Computed properties of Pd3CuGa2 (Ibam)

The starting structure is a calculated one from the Alexandria database (agm005662157).

Method
Our DFT code relaxed the cell in r2SCAN, with our DFT code's soft PAW datasets, plane waves to 500 eV, Gaussian smearing of 0.1 eV. That geometry also served for the hybrid HSE06 (our DFT code). A copy was also relaxed with PBEsol (our DFT code) and the machine-learned potential MACE-MPA-0.

Computing times, on virtual CPUs of a shared AMD EPYC server
Method | k-points | One run
r2SCAN (our DFT code) | 7×7×7 | 2.2 min on 1 CPU
r2SCAN (VASP) | 7×7×7 | not given
PBEsol (our DFT code) | 7×7×7 | 93 s on 1 CPU
HSE06 (our DFT code) | 7×7×7 | 1.8 min on 16 CPUs
HSE12s (our DFT code) | 7×7×7 | 67 s on 16 CPUs
MACE-MPA-0 | n/a | under 1 s on 1 CPU
One run is the wall time to compute the 12-atom cell from scratch, at fixed geometry with those k-points, plus any analysis of its bands, orbitals and charges, which differs between methods.

HSE06 tends to make a metal's bands too wide and its moments too large, so a GGA is often nearer to measurement. The density of states is a broadened average over interpolated bands, and can be 20% or more from the value at the Fermi level itself.

Structure
data_Pd3CuGa2
_symmetry_space_group_name_H-M 'Ibam'
_symmetry_Int_Tables_number 72
_cell_length_a 5.118
_cell_length_b 13.147
_cell_length_c 5.202
_cell_angle_alpha 90
_cell_angle_beta 90
_cell_angle_gamma 90
loop_
_atom_site_label
_atom_site_fract_x
_atom_site_fract_y
_atom_site_fract_z
Cu1 0 0.5 0.25
Ga1 0.2357 0.135 0
Pd1 0 0 0.25
Pd2 0.2234 0.3231 0

Properties
Property | Method and value
Formation energy (eV/atom) | r2SCAN gives −0.504, PBEsol gives −0.506, MACE-MPA-0 gives −0.489
Volume per atom (Å³) | r2SCAN gives 14.58, PBEsol gives 14.34, MACE-MPA-0 gives 15.15
Bulk modulus (GPa) | PBEsol gives 162
Density of states within 0.4 eV of E_F (states/eV per atom) | r2SCAN gives 0.25, HSE06 gives 0.21, PBEsol gives 0.26
Shear modulus (GPa) | PBEsol gives 29
Debye temperature from elasticity (K) | PBEsol gives 236
Highest phonon at Γ (cm⁻¹) | PBEsol gives 308, MACE-MPA-0 gives 271

It has no band gap in r2SCAN. It has none in HSE06 or HSE12s either.

Stability
At 0 K, PBEsol finds no imaginary vibration at the zone centre, though MACE-MPA-0 finds almost no stiffness against one strain.